ZrSnS2Te2 (P-3m1)

ZrSnS2Te2 was derived from HfSnS2Te2 (P-3m1; itself made from HfS2 by substitution) by replacing Hf by Zr.

How was it computed?
VASP relaxed the cell in r2SCAN+D3(BJ), with PBE PAW potentials (S, Zr_sv, Sn_d, Te), a 500 eV cutoff, Gaussian smearing of 0.1 eV. That geometry also served for all-electron LDA (Elk). A copy was also relaxed with rev-vdW-DF2 (VASP) and vdW-DF2 (VASP).

Computing times, on virtual CPUs of a shared AMD EPYC server
Method | k-points | One run
r2SCAN+D3(BJ) (VASP) | 11×11×3 | not given
rev-vdW-DF2 (VASP) | 11×11×3 | not given
vdW-DF2 (VASP) | 11×11×3 | not given
LDA (Elk) | 11×11×3 | 9.6 min on 4 CPUs
r2SCAN (GPAW) | 11×11×3 | not given
HSE06+D3(BJ) (VASP) | 12×12×4 | not given
One run is the wall time to compute the 6-atom cell from scratch, at fixed geometry with those k-points, plus any analysis of its bands, orbitals and charges, which differs between methods. HSE06+D3(BJ) (VASP) takes its exact exchange from every second k-point along each axis.

The formation energy's elemental references include the S8 molecule. Optical values are for the mean permittivity over polarisations, from direct transitions, broadened by 0.1 eV or more, and lack excitons, local fields and phonons. They have a k-mesh of their own (18×18×6), which can leave them a few per cent off. Free electrons have Gaussian fillings of 0.2 eV here, and an assumed damping of 0.1 eV. In tests on known metals, the reflectance of orange or red light was typically 5 points off, but up to 30 in coloured ones such as copper and gold. In tests on known crystals, the index and extinction at 193 nm were typically 0.1 off, and at times 0.6. vdW-DF2 is the second nonlocal van der Waals functional, made for molecules. The density of states is a broadened average over interpolated bands, and can be 20% or more from the value at the Fermi level itself.

Where are the atoms?
The crystal is trigonal (P-3m1). Its primitive cell in extended XYZ format, in Å:
6
Lattice="-1.9026 3.2953 0 -1.9026 -3.2953 0 0 0 12.628" pbc="T T T"
S -1.903 -1.098 1.417
S -1.903 1.098 11.211
Sn 0 0 0
Te -1.903 1.098 4.46
Te -1.903 -1.098 8.168
Zr 0 0 6.314

What does the calculation predict?
Property | r2SCAN+D3(BJ) | rev-vdW-DF2 | vdW-DF2 | LDA
Formation energy (eV/atom) | −0.787 | −0.690 | −0.631 | n/a
Volume per atom (Å³) | 26.39 | 26.03 | 29.96 | n/a
Reflectance at 589 nm (%) | 20.7 | 28.8 | n/a | 27.7
Refractive index at 589 nm | 2.31 | 2.82 | n/a | 2.83
Extinction coefficient at 193 nm | 2.07 | 2.17 | n/a | 2.12
Density of states at E_F (states/eV per atom) | 0.19 | 0.24 | 0.23 | 0.23

It has no band gap in r2SCAN+D3(BJ), and the states at the Fermi level are mainly Zr d and Te p. It has none in HSE06+D3(BJ) either.